Relaxed structures: Hf2TiAl3

Films of Hf2TiAl3 with (10-10) faces were cut to different thicknesses. Each has the bulk's composition, and bare surfaces. Indices refer to the conventional cell of the ordered crystal (P63/mmc). The in-plane lattice was held at the bulk's, and all atoms relaxed.

Hf2TiAl3 (P63/mmc), relaxed in PBEsol:
{"group": "P6_3/mmc", "cell": {"a": 5.326, "c": 8.619}, "sites": [["Al", "6h", 0.1709, 0.3417, 0.75], ["Hf", "4f", "1/3", "2/3", 0.0502], ["Ti", "2a", 0, 0, 0]]}

The (10-10) surface of Hf2TiAl3 (P63/mmc), 4.6 Å film, relaxed in r2SCAN:
12
Lattice="5.3543 0 0 0 8.6622 0 0 0 16.1618" pbc="T T F"
Al 2.677 2.166 6.428
Hf 0 0.621 6.82
Hf 0 3.71 6.82
Al 1.312 6.497 7.19
Al 4.042 6.497 7.19
Ti 2.677 0 8.081
Ti 2.677 4.331 8.081
Al 1.312 2.166 8.972
Al 4.042 2.166 8.972
Hf 0 4.952 9.342
Hf 0 8.041 9.342
Al 2.677 6.497 9.734

The (10-10) surface of Hf2TiAl3 (P63/mmc), 4.6 Å film, relaxed in PBEsol:
12
Lattice="5.3261 0 0 0 8.6189 0 0 0 16.1618" pbc="T T F"
Al 2.663 2.155 6.437
Hf 0 0.621 6.84
Hf 0 3.688 6.84
Al 1.306 6.464 7.162
Al 4.02 6.464 7.162
Ti 2.663 0 8.081
Ti 2.663 4.309 8.081
Al 1.306 2.155 9
Al 4.02 2.155 9
Hf 0 4.93 9.321
Hf 0 7.998 9.321
Al 2.663 6.464 9.725

The (10-10) surface of Hf2TiAl3 (P63/mmc), 9.2 Å film, relaxed in r2SCAN:
24
Lattice="5.3543 0 0 0 8.6622 0 0 0 20.7819" pbc="T T F"
Al 2.677 2.166 6.257
Hf 0 0.579 6.787
Hf 0 3.752 6.787
Al 1.283 6.497 7.207
Al 4.072 6.497 7.207
Ti 2.677 0.062 7.959
Ti 2.677 4.27 7.959
Al 1.322 2.166 8.959
Al 4.033 2.166 8.959
Hf 0 4.796 9.591
Al 2.677 6.497 9.559
Hf 0 8.197 9.591
Hf 2.677 0.465 11.191
Al 0 2.166 11.223
Hf 2.677 3.866 11.191
Al 1.356 6.497 11.823
Al 3.999 6.497 11.823
Ti 0 4.393 12.823
Ti 0 8.601 12.823
Al 1.395 2.166 13.575
Al 3.96 2.166 13.575
Hf 2.677 4.911 13.995
Hf 2.677 8.083 13.995
Al 0 6.497 14.525

The (10-10) surface of Hf2TiAl3 (P63/mmc), 9.2 Å film, relaxed in PBEsol:
24
Lattice="5.3261 0 0 0 8.6189 0 0 0 20.7819" pbc="T T F"
Al 2.663 2.155 6.252
Hf 0 0.585 6.833
Hf 0 3.724 6.833
Al 1.28 6.464 7.197
Al 4.046 6.464 7.197
Ti 2.663 0.074 7.955
Ti 2.663 4.235 7.955
Al 1.32 2.155 8.984
Al 4.006 2.155 8.984
Al 2.663 6.464 9.542
Hf 0 4.775 9.593
Hf 0 8.153 9.593
Hf 2.663 0.465 11.189
Al 0 2.155 11.24
Hf 2.663 3.844 11.189
Al 1.343 6.464 11.798
Al 3.983 6.464 11.798
Ti 0 4.384 12.827
Ti 0 8.545 12.827
Al 1.383 2.155 13.585
Al 3.943 2.155 13.585
Hf 2.663 4.894 13.949
Hf 2.663 8.034 13.949
Al 0 6.464 14.53

The (10-10) surface of Hf2TiAl3 (P63/mmc), 13.9 Å film, relaxed in r2SCAN:
36
Lattice="5.3543 0 0 0 8.6622 0 0 0 25.4021" pbc="T T F"
Al 2.677 2.166 6.276
Hf 0 0.568 6.786
Hf 0 3.763 6.786
Al 1.28 6.497 7.173
Al 4.075 6.497 7.173
Ti 2.677 0.019 7.945
Ti 2.677 4.312 7.945
Al 1.336 2.166 8.907
Al 4.018 2.166 8.907
Hf 0 4.793 9.617
Al 2.677 6.497 9.577
Hf 0 8.2 9.617
Al 0 2.166 11.135
Hf 2.677 0.455 11.188
Hf 2.677 3.876 11.188
Al 1.376 6.497 11.868
Al 3.978 6.497 11.868
Ti 0 0 12.701
Ti 0 4.331 12.701
Al 1.376 2.166 13.534
Al 3.978 2.166 13.534
Hf 2.677 4.786 14.215
Hf 2.677 8.207 14.215
Al 0 6.497 14.267
Hf 0 0.462 15.785
Al 2.677 2.166 15.825
Hf 0 3.869 15.785
Al 1.336 6.497 16.495
Al 4.018 6.497 16.495
Ti 2.677 4.35 17.457
Ti 2.677 8.643 17.457
Al 1.28 2.166 18.229
Al 4.075 2.166 18.229
Hf 0 4.899 18.616
Hf 0 8.094 18.616
Al 2.677 6.497 19.126

The (10-10) surface of Hf2TiAl3 (P63/mmc), 13.9 Å film, relaxed in PBEsol:
36
Lattice="5.3261 0 0 0 8.6189 0 0 0 25.4021" pbc="T T F"
Al 2.663 2.155 6.29
Hf 0 0.567 6.844
Hf 0 3.743 6.844
Al 1.278 6.464 7.176
Al 4.048 6.464 7.176
Ti 2.663 0.029 7.956
Ti 2.663 4.28 7.956
Al 1.335 2.155 8.941
Al 3.991 2.155 8.941
Hf 0 4.77 9.637
Al 2.663 6.464 9.576
Hf 0 8.158 9.637
Hf 2.663 0.446 11.202
Al 0 2.155 11.153
Hf 2.663 3.863 11.202
Al 1.367 6.464 11.866
Al 3.959 6.464 11.866
Ti 0 0 12.701
Ti 0 4.309 12.701
Al 1.367 2.155 13.536
Al 3.959 2.155 13.536
Hf 2.663 4.756 14.2
Al 0 6.464 14.249
Hf 2.663 8.173 14.2
Hf 0 0.461 15.765
Al 2.663 2.155 15.826
Hf 0 3.849 15.765
Al 1.335 6.464 16.461
Al 3.991 6.464 16.461
Ti 2.663 4.339 17.446
Ti 2.663 8.589 17.446
Al 1.278 2.155 18.226
Al 4.048 2.155 18.226
Hf 0 4.876 18.558
Hf 0 8.052 18.558
Al 2.663 6.464 19.112
